Computed properties of LiLaF4 (P-6m2)

LiLaF4 was modelled from NaLaF4 (P-6m2; itself made from BaF2 by substitution) by replacing Na by Li.

How was it computed?
Structure relaxed by PBEsol in the program Quantum ESPRESSO. Also run on that structure: SCAN (VASP). Relaxed separately: the machine-learned potential SevenNet-0+D3(BJ) and PBE (GPAW).

Computing times, on virtual CPUs of a shared server
Method | k-points | One run
PBEsol (Quantum ESPRESSO) | 7×7×5 | not given
PBE (GPAW) | 7×7×5 | 39 s on 2 CPUs
SCAN (VASP) | 7×7×5 | not given
HSE06@PBE (GPAW) | 4×4×3 | 38 s on 2 CPUs
SevenNet-0+D3(BJ) | n/a | under 1 s on 1 CPU
One run is the wall time to compute the 6-atom cell from scratch, at fixed geometry with those k-points, plus any analysis of its bands, orbitals and charges, which differs between methods.

A machine-learned potential finds that this structure, once disturbed, distorts and gains at least 232 meV per atom.

What does the calculation predict?
Property | PBEsol | SevenNet-0+D3(BJ) | SCAN | PBE
Band gap (eV) | 5.35 | n/a | 6.13 | 5.06
Formation energy (eV/atom) | −3.504 | −3.515 | n/a | −3.447
Volume per atom (Å³) | 12.08 | 12.27 | n/a | 12.58
Harmonic-mean hole mass (m_e) | 1.82 | n/a | 1.88 | n/a

In PBEsol the gap is indirect; the valence edge is mainly F p; the conduction edge is mainly La f.

What is known of its stability?
At 0 K, SevenNet-0+D3(BJ) finds it unstable, with imaginary vibration at the zone centre (down to 223i cm⁻¹).

Where are the atoms?
The crystal is hexagonal (P-6m2). Its primitive cell in fractional coordinates:
a, b, c = 4.02, 4.02, 5.178 Å; α, β, γ = 90°, 90°, 120°
F 0.6667 0.3333 0.2338
F 0.6667 0.3333 0.7662
F 0.3333 0.6667 0
F 0 0 0.5
Li 0.3333 0.6667 0.5
La 0 0 0